Relaxed structures: Y3Ni2Au

In Y3Ni2Au, every Y atom was replaced by La or Lu. Each began in the structure of Y3Ni2Au, and the atoms and the lattice relaxed within its symmetry.

Y3Ni2Au (P4/mmm), relaxed in PBEsol (our DFT code):
{"group": "P4/mmm", "cell": {"a": 3.4, "c": 10.298}, "sites": [["Au", "1d", 0.5, 0.5, 0.5], ["Ni", "2h", 0.5, 0.5, 0.1602], ["Y", "1a", 0, 0, 0], ["Y", "2g", 0, 0, 0.3184]]}

Y3Ni2Au (P4/mmm), relaxed in BEEF-vdW (VASP):
{"group": "P4/mmm", "cell": {"a": 3.465, "c": 10.509}, "sites": [["Au", "1d", 0.5, 0.5, 0.5], ["Ni", "2h", 0.5, 0.5, 0.1605], ["Y", "1a", 0, 0, 0], ["Y", "2g", 0, 0, 0.3174]]}

Y3Ni2Au (P4/mmm), relaxed in HISS (our DFT code):
{"group": "P4/mmm", "cell": {"a": 3.442, "c": 10.416}, "sites": [["Au", "1d", 0.5, 0.5, 0.5], ["Ni", "2h", 0.5, 0.5, 0.1589], ["Y", "1a", 0, 0, 0], ["Y", "2g", 0, 0, 0.3187]]}

La3Ni2Au (P4/mmm), unstable to distortion according to a learned potential, relaxed in BEEF-vdW (VASP):
{"group": "P4/mmm", "cell": {"a": 3.641, "c": 11.075}, "sites": [["Au", "1d", 0.5, 0.5, 0.5], ["La", "1a", 0, 0, 0], ["La", "2g", 0, 0, 0.3149], ["Ni", "2h", 0.5, 0.5, 0.1611]]}

La3Ni2Au (P4/mmm), unstable to distortion according to a learned potential, relaxed in r2SCAN (VASP):
{"group": "P4/mmm", "cell": {"a": 3.601, "c": 10.917}, "sites": [["Au", "1d", 0.5, 0.5, 0.5], ["La", "1a", 0, 0, 0], ["La", "2g", 0, 0, 0.316], ["Ni", "2h", 0.5, 0.5, 0.1597]]}

La3Ni2Au (P4/mmm), unstable to distortion according to a learned potential, relaxed in HISS (our DFT code):
{"group": "P4/mmm", "cell": {"a": 3.597, "c": 11.073}, "sites": [["Au", "1d", 0.5, 0.5, 0.5], ["La", "1a", 0, 0, 0], ["La", "2g", 0, 0, 0.3147], ["Ni", "2h", 0.5, 0.5, 0.1616]]}

La3Ni2Au (P4/mmm), unstable to distortion according to a learned potential, relaxed in HSE06 (our DFT code):
{"group": "P4/mmm", "cell": {"a": 3.591, "c": 11.047}, "sites": [["Au", "1d", 0.5, 0.5, 0.5], ["La", "1a", 0, 0, 0], ["La", "2g", 0, 0, 0.3146], ["Ni", "2h", 0.5, 0.5, 0.1619]]}

Lu3Ni2Au (P4/mmm), relaxed in BEEF-vdW (VASP):
{"group": "P4/mmm", "cell": {"a": 3.387, "c": 10.329}, "sites": [["Au", "1d", 0.5, 0.5, 0.5], ["Lu", "1a", 0, 0, 0], ["Lu", "2g", 0, 0, 0.3156], ["Ni", "2h", 0.5, 0.5, 0.1588]]}

Lu3Ni2Au (P4/mmm), relaxed in r2SCAN (VASP):
{"group": "P4/mmm", "cell": {"a": 3.344, "c": 10.183}, "sites": [["Au", "1d", 0.5, 0.5, 0.5], ["Lu", "1a", 0, 0, 0], ["Lu", "2g", 0, 0, 0.3168], ["Ni", "2h", 0.5, 0.5, 0.1583]]}

Lu3Ni2Au (P4/mmm), relaxed in HISS (our DFT code):
{"group": "P4/mmm", "cell": {"a": 3.353, "c": 10.277}, "sites": [["Au", "1d", 0.5, 0.5, 0.5], ["Lu", "1a", 0, 0, 0], ["Lu", "2g", 0, 0, 0.3161], ["Ni", "2h", 0.5, 0.5, 0.157]]}

Lu3Ni2Au (P4/mmm), relaxed in HSE06 (our DFT code):
{"group": "P4/mmm", "cell": {"a": 3.36, "c": 10.28}, "sites": [["Au", "1d", 0.5, 0.5, 0.5], ["Lu", "1a", 0, 0, 0], ["Lu", "2g", 0, 0, 0.3166], ["Ni", "2h", 0.5, 0.5, 0.1574]]}

La3Ni2Au (P4/mmm), held on the lattice of Y3Ni2Au, relaxed in PBEsol (our DFT code):
{"group": "P4/mmm", "cell": {"a": 3.4, "c": 10.298}, "sites": [["Au", "1d", 0.5, 0.5, 0.5], ["La", "1a", 0, 0, 0], ["La", "2g", 0, 0, 0.3117], ["Ni", "2h", 0.5, 0.5, 0.151]]}

La3Ni2Au (P4/mmm), held on the lattice of Y3Ni2Au, relaxed in BEEF-vdW (VASP):
{"group": "P4/mmm", "cell": {"a": 3.464, "c": 10.51}, "sites": [["Au", "1d", 0.5, 0.5, 0.5], ["La", "1a", 0, 0, 0], ["La", "2g", 0, 0, 0.3129], ["Ni", "2h", 0.5, 0.5, 0.1568]]}

La3Ni2Au (P4/mmm), held on the lattice of Y3Ni2Au, relaxed in r2SCAN (VASP):
{"group": "P4/mmm", "cell": {"a": 3.438, "c": 10.391}, "sites": [["Au", "1d", 0.5, 0.5, 0.5], ["La", "1a", 0, 0, 0], ["La", "2g", 0, 0, 0.3121], ["Ni", "2h", 0.5, 0.5, 0.1537]]}

La3Ni2Au (P4/mmm), held on the lattice of Y3Ni2Au, relaxed in HISS (our DFT code):
{"group": "P4/mmm", "cell": {"a": 3.441, "c": 10.424}, "sites": [["Au", "1d", 0.5, 0.5, 0.5], ["La", "1a", 0, 0, 0], ["La", "2g", 0, 0, 0.312], ["Ni", "2h", 0.5, 0.5, 0.1559]]}

La3Ni2Au (P4/mmm), held on the lattice of Y3Ni2Au, relaxed in HSE06 (our DFT code):
{"group": "P4/mmm", "cell": {"a": 3.439, "c": 10.44}, "sites": [["Au", "1d", 0.5, 0.5, 0.5], ["La", "1a", 0, 0, 0], ["La", "2g", 0, 0, 0.312], ["Ni", "2h", 0.5, 0.5, 0.1564]]}
